Relaxed structures: TbRu2B2

In TbRu2B2, every Tb atom was replaced by Y, Nd or Lu. Each began in the structure of TbRu2B2, and the atoms and the lattice relaxed within its symmetry.

YRu2B2 (I4/mmm), relaxed in MS1 (VASP):
{"group": "I4/mmm", "cell": {"a": 3.977, "c": 9.309}, "sites": [["B", "4e", 0, 0, 0.3229], ["Ru", "4d", 0, 0.5, 0.25], ["Y", "2a", 0, 0, 0]]}

YRu2B2 (I4/mmm), relaxed in r2SCAN (VASP):
{"group": "I4/mmm", "cell": {"a": 3.988, "c": 9.276}, "sites": [["B", "4e", 0, 0, 0.3211], ["Ru", "4d", 0, 0.5, 0.25], ["Y", "2a", 0, 0, 0]]}

YRu2B2 (I4/mmm), relaxed in HSE06 (our DFT code):
{"group": "I4/mmm", "cell": {"a": 3.994, "c": 9.19}, "sites": [["B", "4e", 0, 0, 0.316], ["Ru", "4d", 0, 0.5, 0.25], ["Y", "2a", 0, 0, 0]]}

LuRu2B2 (I4/mmm), relaxed in PBEsol+U (VASP):
{"group": "I4/mmm", "cell": {"a": 3.875, "c": 9.012}, "sites": [["B", "4e", 0, 0, 0.3434], ["Lu", "2a", 0, 0, 0], ["Ru", "4d", 0, 0.5, 0.25]]}

LuRu2B2 (I4/mmm), relaxed in OFR2 (VASP):
{"group": "I4/mmm", "cell": {"a": 3.961, "c": 8.923}, "sites": [["B", "4e", 0, 0, 0.3279], ["Lu", "2a", 0, 0, 0], ["Ru", "4d", 0, 0.5, 0.25]]}

LuRu2B2 (I4/mmm), relaxed in MS1 (VASP):
{"group": "I4/mmm", "cell": {"a": 3.963, "c": 8.961}, "sites": [["B", "4e", 0, 0, 0.3273], ["Lu", "2a", 0, 0, 0], ["Ru", "4d", 0, 0.5, 0.25]]}

LuRu2B2 (I4/mmm), relaxed in r2SCAN (VASP):
{"group": "I4/mmm", "cell": {"a": 3.978, "c": 9.006}, "sites": [["B", "4e", 0, 0, 0.3241], ["Lu", "2a", 0, 0, 0], ["Ru", "4d", 0, 0.5, 0.25]]}

LuRu2B2 (I4/mmm), relaxed in HSE06 (our DFT code):
{"group": "I4/mmm", "cell": {"a": 3.986, "c": 8.973}, "sites": [["B", "4e", 0, 0, 0.3185], ["Lu", "2a", 0, 0, 0], ["Ru", "4d", 0, 0.5, 0.25]]}
